Computed properties of Sr3CuAg2As3 (R32)

Sr3CuAg2As3 was modelled from SrCuAs (P-6m2) by replacing 66.7% of the Cu by Ag in an ordered pattern.

Method
Structure relaxed by r2SCAN in a DFT program. Relaxed separately: the hybrid HSE06, PBEsol and the machine-learned potential PET-OMat-S.

Computing times, on virtual CPUs of a shared AMD EPYC server
Method | k-points | One run
r2SCAN | 6×6×6 | 1.7 min on 1 CPU
PBEsol | 6×6×6 | 66 s on 1 CPU
r2SCAN+D3(BJ) | 6×6×6 | 70 s on 1 CPU
HSE06 | 6×6×6 | 87 s on 8 CPUs
PET-OMat-S | n/a | under 1 s on 1 CPU
One run is the wall time to compute the 9-atom cell from scratch, at fixed geometry with those k-points, plus any analysis of its bands, orbitals and charges, which differs between methods.

HSE06 tends to make a metal's bands too wide and its moments too large, so a GGA is often nearer to measurement. The density of states is a broadened average over interpolated bands, and can be 20% or more from the value at the Fermi level itself.

Structure
data_Sr3CuAg2As3
_symmetry_space_group_name_H-M 'R32'
_symmetry_Int_Tables_number 155
_cell_length_a 7.617
_cell_length_b 7.617
_cell_length_c 13.1
_cell_angle_alpha 90
_cell_angle_beta 90
_cell_angle_gamma 120
loop_
_atom_site_label
_atom_site_fract_x
_atom_site_fract_y
_atom_site_fract_z
Ag1 0 0 0.1652
Cu1 0 0 0.5
As1 0 0.3159 0.5
Sr1 0 0.6638 0

Properties
Property | r2SCAN | HSE06 | PBEsol | PET-OMat-S
Formation energy (eV/atom) | −0.896 | −0.865 | −0.770 | −0.755
Volume per atom (Å³) | 24.38 | 24.61 | 23.61 | 24.94
Bulk modulus (GPa) | n/a | 55 | 59 | 49
Density of states within 0.4 eV of E_F (states/eV per atom) | 0.16 | 0.09 | 0.22 | n/a
Shear modulus (GPa) | n/a | 33 | 34 | 28
Debye temperature from elasticity (K) | n/a | 271 | 275 | 251

It has no band gap in r2SCAN, and the states at the Fermi level are mainly Sr d, As p and Sr s. It has none in HSE06 either.

Stability
At 0 K, r2SCAN finds no imaginary vibration at the zone centre.